Mg2Sn2SiGeO10 (Cm)

Mg2Sn2SiGeO10 was built from MgSnGeO5 (Amm2; itself made from MgSn2O5 by substitution) by replacing 50% of the Ge by Si in an ordered pattern.

Our DFT code relaxed the cell in r2SCAN, with our DFT code's soft PAW datasets, plane waves to 500 eV, Gaussian smearing of 0.02 eV. That geometry also served for the hybrid HSE06@PBE (GPAW). A copy was also relaxed with PBE (our DFT code).

Computing times, on virtual CPUs of a shared Intel Xeon (Granite Rapids) server
Method | k-points | One run
r2SCAN (our DFT code) | 3×7×7 | 3.4 min on 2 CPUs
r2SCAN (VASP) | 3×7×7 | not given
PBE (our DFT code) | 3×7×7 | 3.6 min on 1 CPU
HSE06@PBE (GPAW) | 2×4×4 | not given
One run is the wall time to compute the 16-atom cell from scratch, at fixed geometry with those k-points, plus any analysis of its bands, orbitals and charges, which differs between methods.

A machine-learned potential finds that this structure, once disturbed, distorts and gains at least 21 meV per atom.

data_Mg2Sn2SiGeO10
_symmetry_space_group_name_H-M 'Cm'
_symmetry_Int_Tables_number 8
_cell_length_a 9.866
_cell_length_b 3.756
_cell_length_c 9.889
_cell_angle_alpha 90
_cell_angle_beta 90.28
_cell_angle_gamma 90
loop_
_atom_site_label
_atom_site_fract_x
_atom_site_fract_y
_atom_site_fract_z
O1 0.2168 0 0.4966
O2 0.786 0 0.0102
O3 0.6994 0 0.7053
O4 0.3175 0 0.8241
O5 0.3217 0 0.1825
O6 0.7015 0 0.2817
O7 0.0285 0 0.1265
O8 0.937 0 0.3482
O9 0.0435 0 0.8732
O10 0.9401 0 0.6462
Mg1 0.1923 0 0.0057
Mg2 0.8131 0 0.4983
Si1 0.8658 0 0.18
Ge1 0.8686 0 0.8274
Sn1 0.1333 0 0.3027
Sn2 0.1348 0 0.6915

Property | r2SCAN | HSE06@PBE | PBE
Band gap (eV) | 2.80 | 3.87 | 1.84
Formation energy (eV/atom) | −2.200 | n/a | −1.972
Volume per atom (Å³) | 11.45 | n/a | 11.90
Harmonic-mean electron mass (m_e) | 0.339 | n/a | 0.307

In r2SCAN the gap is indirect; the valence edge is mainly O p. TASK in the program GPAW has no result, as it didn't converge within the allowed steps.

At 0 K, PBE finds it unstable, with imaginary vibration at the zone centre (down to 119i cm⁻¹).